Trigonal Co2PtCu5 from first principles

Co2PtCu5 was built from Co2AgCu5 (P3m1; itself made from Cu by substitution) by replacing Ag by Pt.

The geometry is from r2SCAN (our DFT code, 500 eV cutoff) under symmetry constraints. Single-point runs followed with PBEsol+SOC (VASP). Values from the hybrid HSE06 (our DFT code) and PBEsol (our DFT code) follow a separate relaxation.

Computing times, on virtual CPUs of a shared AMD EPYC server
Method | k-points | One run
r2SCAN (our DFT code) | 15×15×2 | 2.7 min on 1 CPU
PBEsol (our DFT code) | 15×15×2 | 2 min on 1 CPU
PBEsol+SOC (VASP) | 15×15×2 | not given
r2SCAN (our DFT code, second run) | 15×15×2 | 2.1 min on 1 CPU
HSE06 (our DFT code) | 12×12×2 | 84 s on 12 CPUs
HISS (our DFT code) | 12×12×2 | 94 s on 12 CPUs
PBEsol+DMFT (w2dynamics) | 18×18×2 | not given
One run is the wall time to compute the 8-atom cell from scratch, at fixed geometry with those k-points, plus any analysis of its bands, orbitals and charges, which differs between methods. DMFT's k-points and times are for primitive cells, which can have fewer atoms, and one run covers its bands and all the iterations of its loop.

r2SCAN tends to overstate a metal's moments. HSE06 tends to make a metal's bands too wide and its moments too large, so a GGA is often nearer to measurement. The density of states is a broadened average over interpolated bands, and can be 20% or more from the value at the Fermi level itself. The spins were started parallel, and another order may lie lower.

The crystal is trigonal (P3m1). Its primitive cell in extended XYZ format, in Å:
8
Lattice="1.2857 0 2.227 -2.5715 0 0 0 -16.8845 0" pbc="T T T"
Co -1.286 -9.481 0.742
Co -1.286 -13.639 0.742
Cu 0 -3.326 1.485
Cu -1.286 -5.357 0.742
Cu 0 -7.416 1.485
Cu 0 -11.559 1.485
Cu 0 -15.69 1.485
Pt -1.286 -1.07 0.742

Property | r2SCAN | HSE06 | PBEsol | PBEsol+SOC
Formation energy (eV/atom) | 0.059 | −0.010 | 0.094 | n/a
Spin moment per atom (μB) | 0.46 | 0.50 | 0.42 | 0.42
Volume per atom (Å³) | 12.09 | 12.54 | 11.82 | n/a
Bulk modulus (GPa) | 181 | n/a | 195 | n/a
Density of states at E_F (states/eV per atom) | 0.43 | 0.31 | 0.71 | 0.72
Shear modulus (GPa) | 65 | n/a | 74 | n/a
Debye temperature from elasticity (K) | 358 | n/a | 379 | n/a
Highest phonon at Γ (cm⁻¹) | n/a | n/a | 275 | n/a

It has no band gap in r2SCAN. It has none in HSE06 or HISS either. The force field EAM disagrees on the shear modulus, giving 46 GPa. Dynamical mean-field theory (PBEsol+DMFT in w2dynamics; U = 7.3 eV and J = 0.88 eV on Co d) describes the paramagnet at 600 K. Such results depend on U and J. The paramagnet is a metal whose quasiparticles are damped, so its mass enhancement is rough. It has a mass enhancement of 3.2 and unscreened d moments of up to 1.3 μB.

At 0 K, PBEsol finds no imaginary vibration at the zone centre. In r2SCAN it is unstable against its elements.